Relaxed structures: Pb3ZrTi2O9

A uniaxial stress strained Pb3ZrTi2O9 along [110]. Positive strain is tensile. The atoms and the rest of the lattice relaxed, so that the only stress is the imposed one.

Pb3ZrTi2O9 (P4mm), +1% uniaxial strain along [110], relaxed in PBE (Quantum ESPRESSO):
{"group": "Cmm2", "cell": {"a": 5.556, "b": 5.6, "c": 13.816}, "sites": [["O", "2b", 0, 0.5, 0.3389], ["O", "2b", 0, 0.5, 0.6614], ["O", "2b", 0, 0.5, 0.9831], ["O", "4c", 0.25, 0.25, 0.1521], ["O", "4c", 0.25, 0.25, 0.5053], ["O", "4c", 0.25, 0.25, 0.8263], ["Pb", "2a", 0, 0, 0.0383], ["Pb", "2a", 0, 0, 0.3951], ["Pb", "2a", 0, 0, 0.7147], ["Ti", "2b", 0, 0.5, 0.5351], ["Ti", "2b", 0, 0.5, 0.8569], ["Zr", "2b", 0, 0.5, 0.1992]]}

Pb3ZrTi2O9 (P4mm), +2% uniaxial strain along [110], relaxed in PBE (Quantum ESPRESSO):
{"group": "Cmm2", "cell": {"a": 5.575, "b": 5.655, "c": 13.515}, "sites": [["O", "2b", 0, 0.5, 0.3413], ["O", "2b", 0, 0.5, 0.6629], ["O", "2b", 0, 0.5, 0.9847], ["O", "4c", 0.25, 0.25, 0.1528], ["O", "4c", 0.25, 0.25, 0.5057], ["O", "4c", 0.25, 0.25, 0.8267], ["Pb", "2a", 0, 0, 0.0365], ["Pb", "2a", 0, 0, 0.3939], ["Pb", "2a", 0, 0, 0.7131], ["Ti", "2b", 0, 0.5, 0.5335], ["Ti", "2b", 0, 0.5, 0.8556], ["Zr", "2b", 0, 0.5, 0.1982]]}

Pb3ZrTi2O9 (P4mm), +3% uniaxial strain along [110], relaxed in PBE (Quantum ESPRESSO):
{"group": "Cmm2", "cell": {"a": 5.596, "b": 5.711, "c": 13.221}, "sites": [["O", "2b", 0, 0.5, 0.3436], ["O", "2b", 0, 0.5, 0.6644], ["O", "2b", 0, 0.5, 0.9867], ["O", "4c", 0.25, 0.25, 0.1535], ["O", "4c", 0.25, 0.25, 0.5061], ["O", "4c", 0.25, 0.25, 0.8274], ["Pb", "2a", 0, 0, 0.0347], ["Pb", "2a", 0, 0, 0.3925], ["Pb", "2a", 0, 0, 0.7115], ["Ti", "2b", 0, 0.5, 0.5317], ["Ti", "2b", 0, 0.5, 0.8543], ["Zr", "2b", 0, 0.5, 0.1969]]}

Pb3ZrTi2O9 (P4mm), +3% uniaxial strain along [110], other dimensions held, relaxed in PBE (Quantum ESPRESSO):
{"group": "Cmm2", "cell": {"a": 5.544, "b": 5.711, "c": 14.047}, "sites": [["O", "2b", 0, 0.5, 0.335], ["O", "2b", 0, 0.5, 0.6592], ["O", "2b", 0, 0.5, 0.9807], ["O", "4c", 0.25, 0.25, 0.1519], ["O", "4c", 0.25, 0.25, 0.505], ["O", "4c", 0.25, 0.25, 0.826], ["Pb", "2a", 0, 0, 0.0418], ["Pb", "2a", 0, 0, 0.398], ["Pb", "2a", 0, 0, 0.7179], ["Ti", "2b", 0, 0.5, 0.5357], ["Ti", "2b", 0, 0.5, 0.8572], ["Zr", "2b", 0, 0.5, 0.1987]]}
